Relaxed structures: Pb2ZrTiO6

In Pb2ZrTiO6, one Ti atom in 4 was replaced by Ga or Ta. All runs used one cell of 40 atoms, in which the atoms and the lattice relaxed.

Pb2ZrTiO6 (R3m), relaxed in r2SCAN+rVV10+SOC:
{"group": "R3m", "cell": {"a": 5.72, "c": 14.175}, "sites": [["O", "9b", 0.0009, 0.5005, 0.0404], ["O", "9b", 0.0213, 0.5107, 0.5351], ["Pb", "3a", 0, 0, 0.0006], ["Pb", "3a", 0, 0, 0.503], ["Ti", "3a", 0, 0, 0.7711], ["Zr", "3a", 0, 0, 0.2709]]}

Ga substituting for Ti in Pb2ZrTiO6 (R3m), 1 in 4, relaxed in r2SCAN:
{"group": "R3m", "cell": {"a": 11.45, "c": 14.232}, "sites": [["Ga", "3a", 0, 0, 0.225], ["O", "9b", 0.0787, 0.1573, 0.1311], ["O", "9b", 0.083, 0.1659, 0.6253], ["O", "9b", 0.1704, 0.0852, 0.2932], ["O", "9b", 0.1776, 0.0888, 0.7978], ["O", "18c", 0.0104, 0.2556, 0.4652], ["O", "18c", 0.084, 0.4168, 0.6268], ["Pb", "3a", 0, 0, 0.0008], ["Pb", "3a", 0, 0, 0.4982], ["Pb", "9b", 0.0039, 0.502, 0.9994], ["Pb", "9b", 0.1714, 0.3428, 0.8315], ["Ti", "9b", 0.1672, 0.3345, 0.5625], ["Zr", "3a", 0, 0, 0.7297], ["Zr", "9b", 0.1678, 0.3357, 0.0611]]}

Ga substituting for Ti in Pb2ZrTiO6 (R3m), 1 in 4, relaxed in PBEsol:
{"group": "R3m", "cell": {"a": 11.394, "c": 14.162}, "sites": [["Ga", "3a", 0, 0, 0.2244], ["O", "9b", 0.0788, 0.1577, 0.1316], ["O", "9b", 0.0829, 0.1658, 0.6258], ["O", "9b", 0.1704, 0.0852, 0.2941], ["O", "9b", 0.1775, 0.0888, 0.7984], ["O", "18c", 0.0104, 0.2557, 0.466], ["O", "18c", 0.084, 0.4171, 0.6273], ["Pb", "3a", 0, 0, 0.4967], ["Pb", "3a", 0, 0, 0.999], ["Pb", "9b", 0.0045, 0.5022, 0.9977], ["Pb", "9b", 0.1709, 0.3418, 0.8302], ["Ti", "9b", 0.1672, 0.3344, 0.5622], ["Zr", "3a", 0, 0, 0.7291], ["Zr", "9b", 0.1679, 0.3357, 0.0608]]}

Ga substituting for Ti in Pb2ZrTiO6 (R3m), 1 in 4, relaxed in r2SCAN+rVV10+SOC:
{"group": "R3m", "cell": {"a": 11.42, "c": 14.159}, "sites": [["Ga", "3a", 0, 0, 0.2249], ["O", "9b", 0.0784, 0.1568, 0.1311], ["O", "9b", 0.0827, 0.1654, 0.6253], ["O", "9b", 0.1706, 0.0853, 0.293], ["O", "9b", 0.1782, 0.0891, 0.7979], ["O", "18c", 0.0108, 0.2557, 0.4653], ["O", "18c", 0.0837, 0.4169, 0.6269], ["Pb", "3a", 0, 0, 0.0007], ["Pb", "3a", 0, 0, 0.4983], ["Pb", "9b", 0.0038, 0.5019, 0.9992], ["Pb", "9b", 0.1715, 0.343, 0.8314], ["Ti", "9b", 0.1673, 0.3345, 0.5624], ["Zr", "3a", 0, 0, 0.7298], ["Zr", "9b", 0.1678, 0.3356, 0.0612]]}

Ta substituting for Ti in Pb2ZrTiO6 (R3m), 1 in 4, relaxed in r2SCAN:
{"group": "R3m", "cell": {"a": 11.511, "c": 14.275}, "sites": [["O", "9b", 0.0781, 0.1562, 0.1329], ["O", "9b", 0.0836, 0.1671, 0.6285], ["O", "9b", 0.1669, 0.0834, 0.2954], ["O", "9b", 0.1746, 0.0873, 0.7997], ["O", "18c", 0.0011, 0.2489, 0.9603], ["O", "18c", 0.0098, 0.255, 0.4651], ["Pb", "3a", 0, 0, 0.4963], ["Pb", "3a", 0, 0, 0.9917], ["Pb", "9b", 0.0153, 0.5076, 0.4962], ["Pb", "9b", 0.1679, 0.3358, 0.3335], ["Ta", "3a", 0, 0, 0.2253], ["Ti", "9b", 0.0009, 0.5005, 0.2266], ["Zr", "3a", 0, 0, 0.724], ["Zr", "9b", 0.0012, 0.5006, 0.7276]]}

Ta substituting for Ti in Pb2ZrTiO6 (R3m), 1 in 4, relaxed in PBEsol:
{"group": "R3m", "cell": {"a": 11.458, "c": 14.187}, "sites": [["O", "9b", 0.0784, 0.1567, 0.1331], ["O", "9b", 0.0836, 0.1673, 0.6292], ["O", "9b", 0.1673, 0.0837, 0.296], ["O", "9b", 0.1744, 0.0872, 0.8008], ["O", "18c", 0.0006, 0.2489, 0.9611], ["O", "18c", 0.0098, 0.2551, 0.4661], ["Pb", "3a", 0, 0, 0.4947], ["Pb", "3a", 0, 0, 0.989], ["Pb", "9b", 0.0142, 0.5071, 0.4941], ["Pb", "9b", 0.1682, 0.3364, 0.3316], ["Ta", "3a", 0, 0, 0.2247], ["Ti", "9b", 0.0007, 0.5003, 0.2267], ["Zr", "3a", 0, 0, 0.7242], ["Zr", "9b", 0.0007, 0.5003, 0.7272]]}

Ta substituting for Ti in Pb2ZrTiO6 (R3m), 1 in 4, relaxed in r2SCAN+rVV10+SOC:
{"group": "R3m", "cell": {"a": 11.484, "c": 14.198}, "sites": [["O", "9b", 0.0779, 0.1558, 0.1326], ["O", "9b", 0.0835, 0.1671, 0.6286], ["O", "9b", 0.1673, 0.0836, 0.2954], ["O", "9b", 0.1749, 0.0875, 0.8], ["O", "18c", 0.0012, 0.2493, 0.9602], ["O", "18c", 0.0103, 0.2551, 0.4652], ["Pb", "3a", 0, 0, 0.496], ["Pb", "3a", 0, 0, 0.9913], ["Pb", "9b", 0.0149, 0.5075, 0.4955], ["Pb", "9b", 0.1681, 0.3361, 0.3331], ["Ta", "3a", 0, 0, 0.2259], ["Ti", "9b", 0.0007, 0.5003, 0.2271], ["Zr", "3a", 0, 0, 0.7244], ["Zr", "9b", 0.0011, 0.5005, 0.7281]]}
